Relaxed structures: BaOsTeO6

One point defect at a time was put into BaOsTeO6: O vacancy; Ba interstitial; Li interstitial. The perfect cell has 27 atoms. Its lattice was held, and the atoms relaxed.

BaOsTeO6 (P312), spin-polarized, relaxed in r2SCAN (VASP):
{"group": "P312", "cell": {"a": 5.324, "c": 5.731}, "sites": [["Ba", "1a", 0, 0, 0], ["O", "6l", 0.0062, 0.3881, 0.3078], ["Os", "1f", "2/3", "1/3", 0.5], ["Te", "1d", "1/3", "2/3", 0.5]]}

BaOsTeO6 (P312), spin-polarized, relaxed in PBEsol (VASP):
{"group": "P312", "cell": {"a": 5.352, "c": 5.672}, "sites": [["Ba", "1a", 0, 0, 0], ["O", "6l", 0.3791, 0.0081, 0.3081], ["Os", "1f", "2/3", "1/3", 0.5], ["Te", "1d", "1/3", "2/3", 0.5]]}

A neutral O vacancy in BaOsTeO6 (P312), 27-atom cell, spin-polarized, relaxed in r2SCAN (VASP):
26
Lattice="2.6618 4.6104 -5.7312 2.6618 -4.6104 -5.7312 -5.3236 0 -5.7312" pbc="T T T"
O -0.975 -1.67 -13.276
O 1.99 -0.093 -13.251
Ba 0.07 0.04 -11.389
O -2.188 -0.007 -9.787
O -1.586 2.745 -9.772
O -1.595 -2.878 -9.701
O 3.306 0.003 -9.66
O 0.96 -1.699 -9.631
O 1.165 1.711 -9.603
Te 0.001 -3.162 -8.583
Os -2.614 -1.5 -8.635
Os 2.608 -1.466 -8.575
Te -2.732 1.572 -8.63
Os 0.03 2.983 -8.607
Te 2.885 1.67 -8.513
O -3.374 0.075 -7.562
O 1.644 -2.858 -7.495
O 2.002 -0.046 -7.463
O -1.051 1.71 -7.544
O 1.715 2.936 -7.503
O -1.303 -1.942 -7.37
Ba 2.648 -4.559 -5.708
Ba -0.004 0.005 -5.742
O 1.026 -1.743 -4.104
O 0.973 1.798 -3.978
O -1.973 0.019 -3.939

A neutral O vacancy in BaOsTeO6 (P312), 27-atom cell, spin-polarized, relaxed in PBEsol (VASP):
26
Lattice="2.676 4.6349 -5.6717 2.676 -4.6349 -5.6717 -5.3519 0 -5.6717" pbc="T T T"
O -0.984 -1.663 -13.113
O 1.965 -0.166 -13.111
Ba -2.676 -4.572 -11.3
Ba 0.054 0.016 -11.262
O -2.262 -0.103 -9.737
O -1.52 2.813 -9.707
O -1.646 -2.888 -9.565
O 1.143 1.749 -9.563
O 1.001 -1.632 -9.497
O 3.392 -0.007 -9.521
Te -2.749 1.578 -8.567
Te -0.01 -3.185 -8.459
Os -2.696 -1.522 -8.513
Os 2.638 -1.465 -8.458
Os 0.046 2.997 -8.544
Te 2.914 1.694 -8.447
O -3.443 0.014 -7.493
O -0.933 1.694 -7.5
O 1.726 3.033 -7.476
O 1.794 -2.868 -7.414
O 2.049 -0.044 -7.347
O -1.532 -1.967 -7.175
Ba 0.003 0.016 -5.676
O 1.073 -1.768 -4.135
O 0.933 1.834 -3.958
O -1.983 0.021 -3.914

A neutral Ba interstitial in BaOsTeO6 (P312), 27-atom cell, spin-polarized, relaxed in r2SCAN (VASP):
{"group": "R32", "cell": {"a": 9.221, "c": 17.194}, "sites": [["Ba", "3b", 0, 0, 0.5], ["Ba", "9e", 0, 0.6153, 0.5], ["O", "18f", 0.0534, 0.1955, 0.9315], ["O", "18f", 0.0802, 0.2226, 0.2605], ["O", "18f", 0.1032, 0.2143, 0.6167], ["Os", "3a", 0, 0, 0], ["Os", "6c", 0, 0, 0.318], ["Te", "9d", 0, 0.3329, 0]]}

A neutral Ba interstitial in BaOsTeO6 (P312), 27-atom cell, spin-polarized, relaxed in PBEsol (VASP):
{"group": "R32", "cell": {"a": 9.27, "c": 17.015}, "sites": [["Ba", "3b", 0, 0, 0.5], ["Ba", "9e", 0, 0.6143, 0.5], ["O", "18f", 0.0529, 0.1912, 0.9301], ["O", "18f", 0.0763, 0.2117, 0.2571], ["O", "18f", 0.1027, 0.8945, 0.6172], ["Os", "3a", 0, 0, 0], ["Os", "6c", 0, 0, 0.3164], ["Te", "9d", 0, 0.3327, 0]]}

A neutral Li interstitial in BaOsTeO6 (P312), 27-atom cell, spin-polarized, relaxed in r2SCAN (VASP):
{"group": "R32", "cell": {"a": 9.221, "c": 17.194}, "sites": [["Ba", "3a", 0, 0, 0], ["Ba", "6c", 0, 0, 0.3238], ["Li", "3b", 0, 0, 0.5], ["O", "18f", 0.0768, 0.5423, 0.4358], ["O", "18f", 0.0875, 0.5439, 0.773], ["O", "18f", 0.1007, 0.554, 0.106], ["Os", "9e", 0, 0.3368, 0.5], ["Te", "9e", 0, 0.6704, 0.5]]}

A neutral Li interstitial in BaOsTeO6 (P312), 27-atom cell, spin-polarized, relaxed in PBEsol (VASP):
{"group": "R32", "cell": {"a": 9.27, "c": 17.015}, "sites": [["Ba", "3a", 0, 0, 0], ["Ba", "6c", 0, 0, 0.3238], ["Li", "3b", 0, 0, 0.5], ["O", "18f", 0.0803, 0.5349, 0.4352], ["O", "18f", 0.0882, 0.5399, 0.7716], ["O", "18f", 0.1012, 0.5483, 0.1054], ["Os", "9e", 0, 0.3332, 0.5], ["Te", "9e", 0, 0.6672, 0.5]]}
